Ge2ZrTiO6 (R3m)

Ge2ZrTiO6 was built from Pb2ZrTiO6 (R3m) by replacing Pb by Ge.

How was it computed?
GPAW relaxed the cell in PBEsol, with GPAW's PBE PAW data sets, plane waves to 800 eV, Gaussian smearing of 0.02 eV. That geometry also served for the hybrid HSE06 (VASP) and r2SCAN (VASP). A copy was also relaxed with the machine-learned potential SevenNet-0.

Computing times, on virtual CPUs of a shared server
Method | k-points | One run
PBEsol (GPAW) | 6×6×6 | 6.3 min on 2 CPUs
r2SCAN (VASP) | 6×6×6 | not given
HSE06 (VASP) | 3×3×3 | not given
SevenNet-0 | n/a | under 1 s on 1 CPU
One run is the wall time to compute the 10-atom cell from scratch, at fixed geometry with those k-points, plus any analysis of its bands, orbitals and charges, which differs between methods.

The HSE06 k-mesh misses a band edge, which was reached by a step of 0.22 eV along the PBEsol bands. In PBEsol, the valence edge lies off the points of symmetry and was only roughly located, which at times puts the hole mass 10% or more off.

Where are the atoms?
Trigonal, R3m (No. 160, hexagonal axes), with a = 5.632 Å, c = 14.262 Å
O 9b (0.1574, 0.3148, 0.1002), 9b (0.0328, 0.5164, 0.2598)
Ti 3a (0, 0, 0.4875)
Zr 3a (0, 0, 0.9867)
Ge 3a (0, 0, 0.1915), 3a (0, 0, 0.6866)

Zr has 6 O at 1.98 to 2.23 Å; Ti has 6 O at 1.88 to 2.10 Å; Ge has 3 O at 1.98 to 2.01 Å.

What is known of its stability?
At 0 K, SevenNet-0 finds no imaginary vibration in a supercell of 80 atoms.

What does the calculation predict?
Property | Method and value
Band gap (eV) | PBEsol gives 2.39, HSE06 gives 3.59, r2SCAN gives 2.65
Formation energy (eV/atom) | PBEsol gives −2.385, SevenNet-0 gives −2.335
Volume per atom (Å³) | PBEsol gives 13.06, SevenNet-0 gives 13.83
Bulk modulus (GPa) | SevenNet-0 gives 90
Harmonic-mean hole mass (m_e) | PBEsol gives 1.39

In PBEsol the gap is indirect; the valence edge is mainly O p and Ge s; the conduction edge is mainly Ti d.